AuGaS2 (P4/nmm)

AuGaS2 was derived from AuGaSe2 (Pmn21; itself made from GeSe by substitution) by replacing Se by S.

Method
Structure relaxed by PBE+D3(BJ) in the program GPAW.

Computing times, on virtual CPUs of a shared server
Method | k-points | One run
PBE+D3(BJ) (GPAW) | 9×3×9 | 85 s on 2 CPUs
One run is the wall time to compute the 8-atom cell from scratch, at fixed geometry with those k-points, plus any analysis of its bands, orbitals and charges, which differs between methods.

A machine-learned potential finds that this structure, once disturbed, distorts and gains at least 70 meV per atom. The density of states is a broadened average over interpolated bands, and can be 20% or more from the value at the Fermi level itself. In a related crystal, the density of states at E_F still moved on a denser k-mesh. The formation energy's elemental references include the S8 molecule.

Properties
Formation energy (eV/atom): PBE+D3(BJ) gives −0.318
Volume per atom (Å³): PBE+D3(BJ) gives 17.55
Density of states at E_F (states/eV per atom): PBE+D3(BJ) gives 0.24

It has no band gap in PBE+D3(BJ), and the states at the Fermi level are mainly S p and Au d.

Structure
The crystal is tetragonal (P4/nmm). Its primitive cell in POSCAR format:
AuGaS2
1.0
3.6419 0 0
0 10.5882 0
0 0 3.6419
Ga S Au
2 4 2
Direct
0 0.6263 0.25
0.5 0.3737 0.75
0 0.8606 0.25
0.5 0.6108 0.75
0.5 0.1394 0.75
0 0.3892 0.25
0.5 0.8698 0.75
0 0.1302 0.25